Relaxed structures: Mo

Films of Mo with (111) faces were cut to different thicknesses. Each has the bulk's composition, and bare surfaces. The in-plane lattice was held at the bulk's, and all atoms relaxed.

The (111) surface of Mo (Im-3m), 8.1 Å film, relaxed in PBEsol (VASP):
9
Lattice="4.4277 0 0 -2.2138 3.8345 0 0 0 20.2323" pbc="T T F"
Mo 2.214 1.278 6.764
Mo 0 2.556 7.467
Mo 0 0 8.191
Mo 2.214 1.278 9.212
Mo 0 2.556 10.116
Mo 0 0 11.021
Mo 2.214 1.278 12.041
Mo 0 2.556 12.765
Mo 0 0 13.468

The (111) surface of Mo (Im-3m), 9.9 Å film, relaxed in PBEsol (VASP):
11
Lattice="4.4277 0 0 -2.2138 3.8345 0 0 0 22.0404" pbc="T T F"
Mo 2.214 1.278 6.759
Mo 0 2.556 7.481
Mo 0 0 8.167
Mo 2.214 1.278 9.206
Mo 0 2.556 10.091
Mo 0 0 11.02
Mo 2.214 1.278 11.949
Mo 0 2.556 12.835
Mo 0 0 13.873
Mo 2.214 1.278 14.559
Mo 0 2.556 15.281
